Computed properties of Pb2ZrO2Se2 (I4/mmm)

Pb2ZrO2Se2 was derived from Sr2ZrO2S2 (I4/mmm) by replacing S by Se, then replacing Sr by Pb.

Method
Structure relaxed by HSE06 in our DFT code. Also run on that structure: the hybrid DD-RSH-CAM+SOC (our DFT code). Relaxed separately: r2SCAN (our DFT code) and the machine-learned potential SevenNet-0.

Computing times, on virtual CPUs of a shared AMD EPYC server
Method | k-points | One run
HSE06 (our DFT code) | 6×6×6 | 49 s on 4 CPUs
r2SCAN (our DFT code) | 6×6×6 | 37 s on 1 CPU
mBEEF (VASP) | 6×6×6 | not given
mBJ (VASP) | 6×6×6 | not given
DD-RSH-CAM+SOC (our DFT code) | 3×3×3 | 2.6 min on 2 CPUs
SevenNet-0 | n/a | under 1 s on 1 CPU
One run is the wall time to compute the 7-atom cell from scratch, at fixed geometry with those k-points, plus any analysis of its bands, orbitals and charges, which differs between methods. One run of DD-RSH-CAM+SOC (our DFT code) leaves out the run for its permittivity.

DD-RSH-CAM is a range-separated dielectric-dependent hybrid on PBE, with full exact exchange at short range and a share 1/ε∞ at long range. Its range is here the published mean, and isn't fitted. By the cell's electronic permittivity in r2SCAN, 1/ε∞ is 9.0%.

Structure
The crystal is tetragonal (I4/mmm). Its primitive cell in POSCAR format:
Pb2ZrO2Se2
1.0
0 -4.1949 0
-4.1949 0 0
2.0975 -2.0975 -8.1155
O Se Pb Zr
2 2 2 1
Direct
0.5 0 0
0 0.5 0
0.1711 0.8289 0.6577
0.8289 0.1711 0.3423
0.366 0.634 0.2679
0.634 0.366 0.7321
0 0 0

Zr has 4 O at 2.10 and 2 Se at 2.78 Å.

Properties
Property | HSE06 | r2SCAN | DD-RSH-CAM+SOC | SevenNet-0
Band gap (eV) | 1.76 | 1.48 | 1.48 | n/a
Formation energy (eV/atom) | −1.628 | −1.751 | n/a | −1.527
Volume per atom (Å³) | 20.40 | 20.51 | n/a | 21.19
Bulk modulus (GPa) | 85 | 86 | n/a | 75
Harmonic-mean electron mass (m_e) | n/a | 0.304 | n/a | n/a
Harmonic-mean hole mass (m_e) | n/a | 0.28 | n/a | n/a
Shear modulus (GPa) | 49 | 49 | n/a | 36

In HSE06 the gap is indirect. LDA in the program VASP disagrees on the band gap, giving 0.89 eV. Local-orbital PBEsol in the program CP2K disagrees on the band gap, giving 1.00 eV.

Stability
At 0 K, PBEsol in our DFT code finds no imaginary vibration at the zone centre, though SevenNet-0 finds it unstable, with imaginary vibration at the zone centre (down to 49i cm⁻¹).